Computed properties of BaZnCd6 (P4/mmm)

BaZnCd6 was built from BaZnIn6 (P4/mmm) by replacing In by Cd.

How was it computed?
We optimised the atoms and lattice with plane-wave r2SCAN in our DFT code, keeping the symmetry. For comparison we relaxed it with the hybrid HSE06 (our DFT code) and PBEsol (our DFT code).

Computing times, on virtual CPUs of a shared AMD EPYC server
Method | k-points | One run
r2SCAN (our DFT code) | 8×8×5 | 80 s on 1 CPU
r2SCAN (VASP) | 8×8×5 | not given
PBEsol (our DFT code) | 8×8×5 | 41 s on 1 CPU
r2SCAN+SOC (our DFT code) | 8×8×5 | 96 s on 6 CPUs
mTASK (VASP) | 8×8×5 | not given
HSE06 (our DFT code) | 7×7×4 | 48 s on 8 CPUs
HISS+SOC (our DFT code) | 7×7×4 | 2.1 min on 16 CPUs
One run is the wall time to compute the 8-atom cell from scratch, at fixed geometry with those k-points, plus any analysis of its bands, orbitals and charges, which differs between methods.

HSE06 tends to make a metal's bands too wide and its moments too large, so a GGA is often nearer to measurement. The density of states is a broadened average over interpolated bands, and can be 20% or more from the value at the Fermi level itself.

What does the calculation predict?
Property | r2SCAN | HSE06 | PBEsol
Formation energy (eV/atom) | −0.176 | −0.159 | −0.142
Volume per atom (Å³) | 25.66 | 26.39 | 24.67
Bulk modulus (GPa) | n/a | 38 | 47
Density of states at E_F (states/eV per atom) | 0.44 | 0.43 | 0.46
Shear modulus (GPa) | n/a | n/a | 15
Debye temperature from elasticity (K) | n/a | n/a | 164

It has no band gap in r2SCAN. It has none in HSE06 or HISS+SOC either.

What is known of its stability?
At 0 K, PBEsol finds no imaginary vibration at the zone centre.

Where are the atoms?
The crystal is tetragonal (P4/mmm). Its primitive cell in JSON:
{"lattice_angstrom": [[4.7009, 0.0, 0.0], [0.0, 4.7009, 0.0], [0.0, 0.0, 9.288]], "species": ["Zn", "Cd", "Cd", "Cd", "Cd", "Cd", "Cd", "Ba"], "fractional": [[0.0, 0.0, 0.5], [0.5, 0.5, 0.1542], [0.5, 0.5, 0.8458], [0.0, 0.5, 0.3385], [0.0, 0.5, 0.6615], [0.5, 0.0, 0.3385], [0.5, 0.0, 0.6615], [0.0, 0.0, 0.0]]}